Relaxed structures: TaCo2

In TaCo2, one Ta atom in 8 was replaced by Zr or Nb. All runs used one cell of 24 atoms, in which the atoms and the lattice relaxed.

Zr substituting for Ta in TaCo2 (Fd-3m), 1 in 8, spin-polarized, relaxed in PBE (VASP):
{"group": "P-43m", "cell": {"a": 6.744}, "sites": [["Co", "4e", 0.1253, 0.1253, 0.1253], ["Co", "12i", 0.1214, 0.3735, 0.3735], ["Ta", "3d", 0, 0, 0.5], ["Ta", "4e", 0.246, 0.246, 0.754], ["Zr", "1b", 0.5, 0.5, 0.5]]}

Nb substituting for Ta in TaCo2 (Fd-3m), 1 in 8, spin-polarized, relaxed in PBE (VASP):
{"group": "P-43m", "cell": {"a": 6.721}, "sites": [["Co", "4e", 0.1249, 0.1249, 0.1249], ["Co", "12i", 0.1243, 0.3747, 0.3747], ["Nb", "1b", 0.5, 0.5, 0.5], ["Ta", "3d", 0, 0, 0.5], ["Ta", "4e", 0.2507, 0.2507, 0.7493]]}
